Cd3Zn2S3Te2 (I-4m2)

The starting structure is that of CdS (F-43m), with 2/5 of the S replaced by Te and 2/5 of the Cd replaced by Zn in one ordered arrangement.

We optimised the atoms and lattice with plane-wave HSE06, keeping the symmetry. For comparison we relaxed it with r2SCAN, the machine-learned potential PET-OMat-S+D3(BJ) and PBEsol.

Computing times, on virtual CPUs of a shared AMD EPYC server
Method | k-points | One run
HSE06 | 7×7×7 | 76 s on 16 CPUs
PBEsol | 7×7×7 | 97 s on 1 CPU
r2SCAN | 7×7×7 | 2.6 min on 1 CPU
PET-OMat-S+D3(BJ) | n/a | under 1 s on 1 CPU
One run is the wall time to compute the 10-atom cell from scratch, at fixed geometry with those k-points, plus any analysis of its bands, orbitals and charges, which differs between methods.

Spin-orbit coupling is left out of the properties listed below, though the crystal holds Te. The formation energy's elemental references include the S8 molecule.

data_Cd3Zn2S3Te2
_symmetry_space_group_name_H-M 'I-4m2'
_symmetry_Int_Tables_number 119
_cell_length_a 4.227
_cell_length_b 4.227
_cell_length_c 29.959
_cell_angle_alpha 90
_cell_angle_beta 90
_cell_angle_gamma 90
loop_
_atom_site_label
_atom_site_fract_x
_atom_site_fract_y
_atom_site_fract_z
S1 0.5 0 0.25
S2 0.5 0 0.0481
Zn1 0 0 0.2094
Cd1 0 0 0
Cd2 0 0 0.4034
Te1 0 0.5 0.1573

Zn has 2 S at 2.44 and 2 Te at 2.63 Å.

Property | HSE06 | r2SCAN | PET-OMat-S+D3(BJ) | PBEsol
Band gap (eV) | 1.49 | 1.04 | n/a | 0.55
Formation energy (eV/atom) | −0.699 | −0.701 | −0.551 | −0.529
Volume per atom (Å³) | 26.76 | 26.53 | 26.28 | 25.85
Bulk modulus (GPa) | n/a | n/a | 54 | 56
Harmonic-mean electron mass (m_e) | n/a | 0.132 | n/a | 0.085
Harmonic-mean hole mass (m_e) | n/a | n/a | n/a | 0.21
Shear modulus (GPa) | n/a | n/a | 18 | 20

In HSE06 the gap is direct.

At 0 K, PBEsol finds no imaginary vibration at the zone centre.